Relaxed structures: BaYCo2O5

One point defect at a time was put into BaYCo2O5: O vacancy (site 1 of 2); Ba vacancy. The perfect cell has 36 atoms. Its lattice was held, and the atoms relaxed.

BaYCo2O5 (P4/mmm), spin-polarized, relaxed in r2SCAN (VASP):
{"group": "P4/mmm", "cell": {"a": 3.889, "c": 7.347}, "sites": [["Ba", "1a", 0, 0, 0], ["Co", "2h", 0.5, 0.5, 0.2555], ["O", "1c", 0.5, 0.5, 0], ["O", "4i", 0, 0.5, 0.3081], ["Y", "1b", 0, 0, 0.5]]}

BaYCo2O5 (P4/mmm), spin-polarized, relaxed in PBEsol (GPAW) (doubtful):
{"group": "P4/mmm", "cell": {"a": 3.793, "c": 7.301}, "sites": [["Ba", "1a", 0, 0, 0], ["Co", "2h", 0.5, 0.5, 0.2623], ["O", "1c", 0.5, 0.5, 0], ["O", "4i", 0, 0.5, 0.3077], ["Y", "1b", 0, 0, 0.5]]}

A neutral Ba vacancy in BaYCo2O5 (P4/mmm), 36-atom cell, spin-polarized, relaxed in r2SCAN (VASP):
{"group": "I4/mmm", "cell": {"a": 7.777, "c": 14.695}, "sites": [["Ba", "2b", 0, 0, 0.5], ["Ba", "4c", 0, 0.5, 0], ["Co", "16m", 0.2445, 0.2445, 0.1259], ["O", "8h", 0.2477, 0.2477, 0.5], ["O", "16n", 0, 0.2511, 0.3482], ["O", "16n", 0, 0.2528, 0.1594], ["Y", "4d", 0, 0.5, 0.25], ["Y", "4e", 0, 0, 0.2487]]}

A neutral Ba vacancy in BaYCo2O5 (P4/mmm), 36-atom cell, spin-polarized, relaxed in PBEsol (GPAW) (doubtful):
{"group": "I4/mmm", "cell": {"a": 7.586, "c": 14.602}, "sites": [["Ba", "2b", 0, 0, 0.5], ["Ba", "4c", 0, 0.5, 0], ["Co", "16m", 0.2455, 0.2455, 0.1271], ["O", "8h", 0.2496, 0.2496, 0], ["O", "16n", 0, 0.2488, 0.3486], ["O", "16n", 0, 0.254, 0.1561], ["Y", "4d", 0, 0.5, 0.25], ["Y", "4e", 0, 0, 0.2478]]}
